Relaxed structures: VO2

In VO2, one V atom in 8 was replaced by Sn or Pb. All runs used one cell of 24 atoms, in which the atoms and the lattice relaxed.

Sn substituting for V in VO2 (P42/mnm), 1 in 8, spin-polarized, relaxed in r2SCAN:
{"group": "Immm", "cell": {"a": 6.433, "b": 6.443, "c": 11.619}, "sites": [["O", "4g", 0, 0.3154, 0], ["O", "4h", 0, 0.3045, 0.5], ["O", "8l", 0, 0.297, 0.2447], ["O", "8m", 0.1994, 0, 0.3744], ["O", "8m", 0.2079, 0, 0.1339], ["Sn", "2a", 0, 0, 0], ["V", "2c", 0, 0, 0.5], ["V", "4i", 0, 0, 0.2609], ["V", "4j", 0, 0.5, 0.1305], ["V", "4j", 0, 0.5, 0.3743]]}

Sn substituting for V in VO2 (P42/mnm), 1 in 8, spin-polarized, relaxed in PBEsol:
{"group": "Immm", "cell": {"a": 6.439, "b": 6.454, "c": 11.476}, "sites": [["O", "4g", 0, 0.3163, 0], ["O", "4h", 0, 0.3029, 0.5], ["O", "8l", 0, 0.2968, 0.2476], ["O", "8m", 0.2007, 0, 0.376], ["O", "8m", 0.2069, 0, 0.1361], ["Sn", "2a", 0, 0, 0], ["V", "2c", 0, 0, 0.5], ["V", "4i", 0, 0, 0.2603], ["V", "4j", 0, 0.5, 0.1317], ["V", "4j", 0, 0.5, 0.3737]]}

Sn substituting for V in VO2 (P42/mnm), 1 in 8, spin-polarized, relaxed in r2SCAN+rVV10:
{"group": "Immm", "cell": {"a": 6.418, "b": 6.427, "c": 11.596}, "sites": [["O", "4g", 0, 0.3152, 0], ["O", "4h", 0, 0.304, 0.5], ["O", "8l", 0, 0.2967, 0.245], ["O", "8m", 0.1999, 0, 0.3744], ["O", "8m", 0.2078, 0, 0.1341], ["Sn", "2a", 0, 0, 0], ["V", "2c", 0, 0, 0.5], ["V", "4i", 0, 0, 0.2609], ["V", "4j", 0, 0.5, 0.1305], ["V", "4j", 0, 0.5, 0.3742]]}

Pb substituting for V in VO2 (P42/mnm), 1 in 8, spin-polarized, relaxed in r2SCAN+rVV10:
{"group": "Immm", "cell": {"a": 6.408, "b": 6.449, "c": 11.814}, "sites": [["O", "4g", 0, 0.3227, 0], ["O", "4h", 0, 0.3087, 0.5], ["O", "8l", 0, 0.2963, 0.2415], ["O", "8m", 0.1984, 0, 0.3798], ["O", "8m", 0.215, 0, 0.143], ["Pb", "2a", 0, 0, 0], ["V", "2c", 0, 0, 0.5], ["V", "4i", 0, 0, 0.2603], ["V", "4j", 0, 0.5, 0.1328], ["V", "4j", 0, 0.5, 0.3759]]}
